Relaxed structures: Ca3SnH2

Films of Ca3SnH2 with (110) faces were cut to different thicknesses. Each has the bulk's composition, and bare surfaces. The in-plane lattice was held at the bulk's, and all atoms relaxed.

Ca3SnH2 (Cmcm), relaxed in PBEsol (GPAW):
{"group": "Cmcm", "cell": {"a": 8.748, "b": 11.212, "c": 5.209}, "sites": [["Ca", "4c", 0, 0.1103, 0.25], ["Ca", "8g", 0.2028, 0.3891, 0.25], ["H", "8e", 0.151, 0, 0], ["Sn", "4c", 0, 0.3087, 0.75]]}

The (110) surface of Ca3SnH2 (Cmcm), 6.9 Å film, relaxed in PBEsol (GPAW):
12
Lattice="5.2085 0 0 0 7.1105 0 0 0 18.6257" pbc="T T F"
Ca 3.906 1.346 6.45
Ca 1.302 4.055 7.488
Sn 3.906 5.786 7.941
H 0.024 2.227 7.969
H 2.58 2.227 7.969
Ca 1.302 0.533 8.899
Ca 3.906 2.927 9.727
H 2.628 1.234 10.657
H 5.184 1.234 10.657
Sn 1.302 4.786 10.685
Ca 3.906 6.517 11.137
Ca 1.302 2.115 12.175

The (110) surface of Ca3SnH2 (Cmcm), 13.8 Å film, relaxed in PBEsol (GPAW):
24
Lattice="5.2085 0 0 0 7.1105 0 0 0 25.5189" pbc="T T F"
Ca 3.906 1.797 6.467
Sn 3.906 6.004 7.519
H 0.059 2.413 8.034
H 2.545 2.413 8.034
Ca 1.302 4.327 7.979
Ca 1.302 0.582 8.659
Ca 3.906 2.789 9.869
H 2.622 1.027 10.407
H 5.191 1.027 10.407
Ca 3.906 6.357 10.798
Sn 1.302 4.493 11.375
Ca 1.302 1.302 12.147
Ca 3.906 3.89 13.372
Sn 3.906 0.699 14.144
Ca 1.302 5.945 14.721
H 0.018 4.165 15.112
H 2.586 4.165 15.112
Ca 1.302 2.402 15.65
Ca 3.906 4.609 16.86
Ca 3.906 0.864 17.54
H 2.664 2.778 17.485
H 5.149 2.778 17.485
Sn 1.302 6.298 18
Ca 1.302 3.394 19.051

The (110) surface of Ca3SnH2 (Cmcm), 20.7 Å film, relaxed in PBEsol (GPAW):
36
Lattice="5.2085 0 0 0 7.1105 0 0 0 32.4122" pbc="T T F"
Ca 3.906 1.897 6.454
Sn 3.906 6.067 7.47
H 0.057 2.476 8.035
H 2.547 2.476 8.035
Ca 1.302 4.385 7.994
Ca 1.302 0.643 8.62
Ca 3.906 2.799 9.886
H 2.618 1.036 10.382
H 5.195 1.036 10.382
Ca 3.906 6.365 10.738
Sn 1.302 4.499 11.389
Ca 1.302 1.269 12.128
Ca 3.906 4.005 13.365
Sn 3.906 0.721 14.111
Ca 1.302 6.021 14.84
H 0.013 4.245 15.129
H 2.592 4.245 15.129
Ca 1.302 2.453 15.503
Ca 3.906 4.469 16.91
H 2.617 2.676 17.283
H 5.196 2.676 17.283
Ca 3.906 0.9 17.572
Sn 1.302 6.2 18.301
Ca 1.302 2.917 19.047
Ca 3.906 5.653 20.284
Sn 3.906 2.423 21.023
Ca 1.302 0.557 21.674
H 0.014 5.886 22.03
H 2.59 5.886 22.03
Ca 1.302 4.123 22.526
Ca 3.906 6.279 23.792
Ca 3.906 2.537 24.418
H 2.661 4.446 24.377
H 5.151 4.446 24.377
Sn 1.302 0.854 24.942
Ca 1.302 5.024 25.958
